Computed properties of Cr2VMo2N5 (R3m)

Cr2VMo2N5 was modelled from Ti2VMo2N5 (R3m; itself made from TiN by substitution) by replacing Ti by Cr.

Method
We optimised the atoms and lattice with plane-wave PBEsol, keeping the symmetry. For comparison we relaxed it with the machine-learned potential SevenNet-l3i5.

Computing times, on virtual CPUs of a shared Intel Xeon (Granite Rapids) server
Method | k-points | One run
PBEsol | 12×12×12 | 81 s on 12 CPUs
SevenNet-l3i5 | n/a | under 1 s on 1 CPU
One run is the wall time to compute the 10-atom cell from scratch, at fixed geometry with those k-points, plus any analysis of its bands, orbitals and charges, which differs between methods.

A machine-learned potential finds that this structure, once disturbed, distorts and gains at least 61 meV per atom. Bulk Cr2VMo2N5 was computed with parallel spins. At its relaxed geometry under PBEsol, the lower of two antiparallel starts ends about 40 meV per magnetic atom higher, and no other order was tried.

Structure
The crystal is trigonal (R3m). Its primitive cell in POSCAR format:
Cr2VMo2N5
1.0
-2.918 0 0
1.459 -2.527 0
1.459 0.8423 12.2596
N Cr V Mo
5 2 1 2
Direct
0.592 0.296 0.8879
0.8026 0.9013 0.7039
0.0094 0.5047 0.5141
0.1957 0.0979 0.2936
0.4056 0.7028 0.1085
0.189 0.5945 0.7834
0.7984 0.3992 0.1975
0.4076 0.2038 0.6115
0.9975 0.9988 0.9963
0.6021 0.8011 0.4032

Stability
At 0 K, SevenNet-l3i5 finds it unstable, with imaginary vibration at the zone centre (down to 157i cm⁻¹).

Properties
Property | Method and value
Formation energy (eV/atom) | SevenNet-l3i5 gives −0.427
Volume per atom (Å³) | SevenNet-l3i5 gives 9.36

r2SCAN in a DFT program has no result, as it didn't converge within the allowed steps.